Relaxed structures: InGaN2

In InGaN2, one Ga atom in 9 (site 3 of 3) was replaced by Si, Zn or Cd. All runs used one cell of 36 atoms, in which the atoms and the lattice relaxed.

Si substituting for Ga (site 3 of 3) in InGaN2 (P3m1), 1 in 9, relaxed in PBE (VASP):
{"group": "P31m", "cell": {"a": 5.865, "c": 16.708}, "sites": [["Ga", "1a", 0, 0, 0.1639], ["Ga", "2b", "1/3", "2/3", 0.1624], ["Ga", "2b", "1/3", "2/3", 0.8306], ["Ga", "3c", 0, 0.6734, 0.676], ["In", "1a", 0, 0, 0.5065], ["In", "2b", "1/3", "2/3", 0.5106], ["In", "3c", 0, 0.6652, 0.3292], ["In", "3c", 0, 0.6692, 0.9954], ["N", "1a", 0, 0, 0.2799], ["N", "1a", 0, 0, 0.6388], ["N", "1a", 0, 0, 0.9361], ["N", "2b", "1/3", "2/3", 0.2783], ["N", "2b", "1/3", "2/3", 0.6461], ["N", "2b", "1/3", "2/3", 0.9454], ["N", "3c", 0, 0.6638, 0.4595], ["N", "3c", 0, 0.6688, 0.1255], ["N", "3c", 0, 0.7002, 0.7968], ["Si", "1a", 0, 0, 0.831]]}

Zn substituting for Ga (site 3 of 3) in InGaN2 (P3m1), 1 in 9, spin-polarized, relaxed in PBE (VASP):
{"group": "P31m", "cell": {"a": 5.888, "c": 16.724}, "sites": [["Ga", "1a", 0, 0, 0.1626], ["Ga", "2b", "1/3", "2/3", 0.1634], ["Ga", "2b", "1/3", "2/3", 0.8288], ["Ga", "3c", 0, 0.6645, 0.6772], ["In", "1a", 0, 0, 0.5102], ["In", "2b", "1/3", "2/3", 0.5088], ["In", "3c", 0, 0.6672, 0.329], ["In", "3c", 0, 0.6673, 0.9959], ["N", "1a", 0, 0, 0.2794], ["N", "1a", 0, 0, 0.641], ["N", "1a", 0, 0, 0.9493], ["N", "2b", "1/3", "2/3", 0.2802], ["N", "2b", "1/3", "2/3", 0.639], ["N", "2b", "1/3", "2/3", 0.9466], ["N", "3c", 0, 0.6527, 0.7934], ["N", "3c", 0, 0.6655, 0.128], ["N", "3c", 0, 0.6677, 0.4583], ["Zn", "1a", 0, 0, 0.8285]]}

Cd substituting for Ga (site 3 of 3) in InGaN2 (P3m1), 1 in 9, spin-polarized, relaxed in PBE (VASP):
{"group": "P31m", "cell": {"a": 5.926, "c": 16.768}, "sites": [["Cd", "1a", 0, 0, 0.8264], ["Ga", "1a", 0, 0, 0.1627], ["Ga", "2b", "1/3", "2/3", 0.1651], ["Ga", "2b", "1/3", "2/3", 0.8289], ["Ga", "3c", 0, 0.6582, 0.6749], ["In", "1a", 0, 0, 0.5106], ["In", "2b", "1/3", "2/3", 0.5062], ["In", "3c", 0, 0.6625, 0.998], ["In", "3c", 0, 0.6684, 0.3288], ["N", "1a", 0, 0, 0.2795], ["N", "1a", 0, 0, 0.6421], ["N", "1a", 0, 0, 0.9596], ["N", "2b", "1/3", "2/3", 0.2817], ["N", "2b", "1/3", "2/3", 0.636], ["N", "2b", "1/3", "2/3", 0.947], ["N", "3c", 0, 0.6271, 0.7902], ["N", "3c", 0, 0.6635, 0.13], ["N", "3c", 0, 0.6695, 0.4581]]}
